Relaxed structures: CoCu5Al4

One point defect at a time was put into CoCu5Al4: Cu vacancy (next to 6 Al and 4 Cu); Co-on-Cu antisite (next to 5 Al, 2 Co and 4 Cu). The perfect cell has 30 atoms. Its lattice was held, and the atoms relaxed.

A neutral Cu vacancy (next to 6 Al and 4 Cu) in CoCu5Al4 (C2/m), 30-atom cell, spin-polarized, relaxed in r2SCAN:
{"group": "C2/m", "cell": {"a": 11.873, "b": 12.09, "c": 6.808, "beta": 124.73}, "sites": [["Al", "4i", 0.1107, 0.5, 0.9755], ["Al", "4i", 0.1317, 0, 0.4251], ["Al", "8j", 0.1091, 0.1591, 0.9758], ["Al", "8j", 0.1451, 0.3354, 0.4601], ["Co", "2d", 0, 0.5, 0.5], ["Co", "4h", 0, 0.1659, 0.5], ["Cu", "4g", 0, 0.3289, 0], ["Cu", "4i", 0.1235, 0, 0.7765], ["Cu", "4i", 0.2454, 0.5, 0.7655], ["Cu", "8j", 0.1195, 0.3311, 0.7874], ["Cu", "8j", 0.2455, 0.167, 0.7578]]}

A neutral Cu vacancy (next to 6 Al and 4 Cu) in CoCu5Al4 (C2/m), 30-atom cell, spin-polarized, relaxed in PBEsol:
{"group": "C2/m", "cell": {"a": 11.862, "b": 11.894, "c": 6.809, "beta": 124.98}, "sites": [["Al", "4i", 0.1064, 0.5, 0.2481], ["Al", "4i", 0.1271, 0, 0.8383], ["Al", "8j", 0.1043, 0.1578, 0.2446], ["Al", "8j", 0.1404, 0.3357, 0.8255], ["Co", "2d", 0, 0.5, 0.5], ["Co", "4h", 0, 0.166, 0.5], ["Cu", "4g", 0, 0.3283, 0], ["Cu", "4i", 0.1238, 0, 0.48], ["Cu", "4i", 0.2466, 0.5, 0.7246], ["Cu", "8j", 0.1193, 0.3308, 0.455], ["Cu", "8j", 0.2468, 0.1672, 0.7364]]}

A neutral Co-on-Cu antisite (next to 5 Al, 2 Co and 4 Cu) in CoCu5Al4 (C2/m), 30-atom cell, spin-polarized, relaxed in r2SCAN:
30
Lattice="-3.9129 0 5.5707 5.9616 -6.0448 0.0012 5.9616 6.0448 0.0012" pbc="T T T"
Cu 5.949 -2.009 0.014
Cu 5.949 6.039 0.014
Al 3.561 -2.044 0.918
Al 9.523 0.029 0.92
Al 3.532 2.015 0.881
Al 6.364 0.008 1.397
Al 6.364 4.022 1.397
Al 6.429 -4.03 1.483
Cu 7.929 -1.995 1.488
Cu 1.967 -0.02 1.486
Cu 7.919 2.015 1.545
Cu 5.524 -1.978 2.516
Cu -0.438 -0.037 2.515
Cu 5.525 2.015 2.511
Co 4.005 -4.03 2.807
Co 3.972 0.042 2.791
Co 3.972 3.988 2.791
Cu 2.445 -2.007 3.06
Cu 8.407 -0.007 3.062
Co 2.625 2.015 3.057
Cu 0.082 2.015 4.047
Cu 0.085 -2.016 4.061
Al 1.67 0.038 4.132
Cu 6.046 0.001 4.062
Al 1.67 3.992 4.132
Al 1.659 -4.03 4.201
Al 4.425 -1.979 4.643
Al -1.536 -0.036 4.642
Al 4.442 2.015 4.677
Cu 2.044 2.015 5.564

A neutral Co-on-Cu antisite (next to 5 Al, 2 Co and 4 Cu) in CoCu5Al4 (C2/m), 30-atom cell, spin-polarized, relaxed in PBEsol:
30
Lattice="-3.8986 0 5.5826 5.9312 -5.9471 -0.0048 5.9312 5.9471 -0.0048" pbc="T T T"
Cu 5.924 -1.981 -0.001
Cu 11.855 -0.001 -0.006
Cu 5.92 1.982 0.007
Al 3.591 -2.002 0.949
Al 9.522 0.02 0.944
Al 3.561 1.982 0.898
Al 6.395 -3.965 1.443
Al 6.232 0.001 1.416
Al 6.232 3.963 1.416
Cu 7.909 -1.962 1.472
Cu 1.978 -0.02 1.477
Cu 7.87 1.982 1.518
Cu 5.539 -1.998 2.54
Cu -0.392 0.016 2.545
Cu 5.46 1.982 2.547
Co 3.983 -3.965 2.795
Co 3.953 -0.017 2.812
Co 3.953 3.981 2.812
Cu 2.414 -1.988 3.027
Cu 8.345 0.006 3.022
Co 2.552 1.982 3.005
Cu 0.062 -1.981 4.082
Al 1.734 0.033 4.148
Cu 5.993 -0.001 4.077
Cu 0.1 1.982 4.062
Al 1.734 3.932 4.148
Al 1.688 -3.965 4.183
Al 4.36 -1.968 4.61
Al -1.571 -0.014 4.615
Al 4.34 1.982 4.649
